Crystal record: InGa2Al2P5 (I-4m2)

The starting structure is that of GaP (F-43m), with 2/5 of the Ga replaced by Al and 1/5 of the Ga replaced by In in one ordered arrangement.

How was it computed?
The geometry is from PBEsol (VASP, 450 eV cutoff) under symmetry constraints. Single-point runs followed with the hybrid HSE06 (VASP). Values from the machine-learned potential PET-OMat-S follow a separate relaxation.

Computing times, on virtual CPUs of a shared Intel Xeon server
Method | k-points | One run
PBEsol (VASP) | 6×6×6 | 1.7 min on 1 CPU
r2SCAN+rVV10 (VASP) | 6×6×6 | 8.9 min on 1 CPU
HSE06 (VASP) | 4×4×4 | 4.9 min on 16 CPUs
PET-OMat-S | n/a | under 1 s on 1 CPU
One run is the wall time to compute the 10-atom cell from scratch, at fixed geometry with those k-points, plus any analysis of its bands, orbitals and charges, which differs between methods.

The formation energy's elemental references include orthorhombic P. The hardness isn't simulated, but is estimated as 0.151 times the shear modulus, by Teter's empirical rule. In tests on known covalent crystals, that was typically within 20% of the measured hardness, and at times 50% off. It leaves out the hardening of real samples by alloying, dopants and other defects.

Where are the atoms?
The crystal is tetragonal, I-4m2 (No. 119), with a = 3.914 Å, c = 27.729 Å. Its sites are Al 4e (0, 0, 0.2986); P 4f (0, 1/2, 0.0566), 4f (1/2, 0, 0.1529), 2c (0, 1/2, 1/4); Ga 4e (0, 0, 0.1044); In 2b (0, 0, 1/2).

What does the calculation predict?
Property | PBEsol | HSE06 | PET-OMat-S
Band gap (eV) | 1.23 | 2.08 | n/a
Formation energy (eV/atom) | −0.415 | n/a | −0.452
Volume per atom (Å³) | 21.24 | n/a | 21.90
Bulk modulus (GPa) | 82 | n/a | 75
Vickers hardness estimate (GPa) | 6.8 | n/a | 6.6
Harmonic-mean electron mass (m_e) | 0.291 | n/a | n/a

In PBEsol the gap is direct; the valence edge is mainly P p.

What is known of its stability?
At 0 K, PBEsol finds no imaginary vibration at the zone centre.